Relaxed structures: GeSc2Te4

In GeSc2Te4, every Sc atom was replaced by Ga or Sb. Each began in the structure of GeSc2Te4, and the atoms and the lattice relaxed within its symmetry.

GeGa2Te4 (I-4m2), held on the lattice of GeSc2Te4, relaxed in PBE (GPAW):
{"group": "I-4m2", "cell": {"a": 5.913, "c": 11.711}, "sites": [["Ga", "2b", 0, 0, 0.5], ["Ga", "2d", 0, 0.5, 0.75], ["Ge", "2a", 0, 0, 0], ["Te", "4e", 0, 0, 0.2536], ["Te", "4f", 0, 0.5, 0.5115]]}
